Crystal record: ScHf4Rh5 (P4/mmm)

The starting structure is a calculated one from the Alexandria database (agm003647426).

Structure relaxed by r2SCAN in our DFT code. Also run on that structure: the hybrid HSE06 (our DFT code). Relaxed separately: PBEsol (our DFT code) and the machine-learned potential PET-MAD-S 1.6.

Computing times, on virtual CPUs of a shared AMD EPYC server
Method | k-points | One run
r2SCAN (our DFT code) | 11×11×2 | 83 s on 1 CPU
r2SCAN (VASP) | 11×11×2 | not given
PBEsol (our DFT code) | 11×11×2 | 53 s on 1 CPU
r2SCAN+D3(BJ) (our DFT code) | 11×11×2 | 43 s on 1 CPU
HSE06 (our DFT code) | 10×10×2 | 55 s on 8 CPUs
HSE12s (our DFT code) | 10×10×2 | 46 s on 8 CPUs
PET-MAD-S 1.6 | n/a | under 1 s on 1 CPU
One run is the wall time to compute the 10-atom cell from scratch, at fixed geometry with those k-points, plus any analysis of its bands, orbitals and charges, which differs between methods.

HSE06 tends to make a metal's bands too wide and its moments too large, so a GGA is often nearer to measurement. The density of states is a broadened average over interpolated bands, and can be 20% or more from the value at the Fermi level itself.

data_ScHf4Rh5
_symmetry_space_group_name_H-M 'P4/mmm'
_symmetry_Int_Tables_number 123
_cell_length_a 3.264
_cell_length_b 3.264
_cell_length_c 16.099
_cell_angle_alpha 90
_cell_angle_beta 90
_cell_angle_gamma 90
loop_
_atom_site_label
_atom_site_fract_x
_atom_site_fract_y
_atom_site_fract_z
Sc1 0 0 0
Rh1 0.5 0.5 0.5
Rh2 0.5 0.5 0.1028
Rh3 0.5 0.5 0.2999
Hf1 0 0 0.1992
Hf2 0 0 0.4002

At 0 K, PET-MAD-S 1.6 finds no imaginary vibration in a supercell of 40 atoms.

Property | Method and value
Formation energy (eV/atom) | r2SCAN gives −0.928, PBEsol gives −0.861, PET-MAD-S 1.6 gives −0.932
Volume per atom (Å³) | r2SCAN gives 17.15, PBEsol gives 16.80, PET-MAD-S 1.6 gives 17.27
Bulk modulus (GPa) | PBEsol gives 179, PET-MAD-S 1.6 gives 151
Density of states at E_F (states/eV per atom) | r2SCAN gives 0.81, HSE06 gives 0.66, PBEsol gives 0.86
Highest phonon at Γ (cm⁻¹) | PBEsol gives 250, PET-MAD-S 1.6 gives 242

It has no band gap in r2SCAN, and the states at the Fermi level are mainly Rh d and Hf d. It has none in HSE06 or HSE12s either.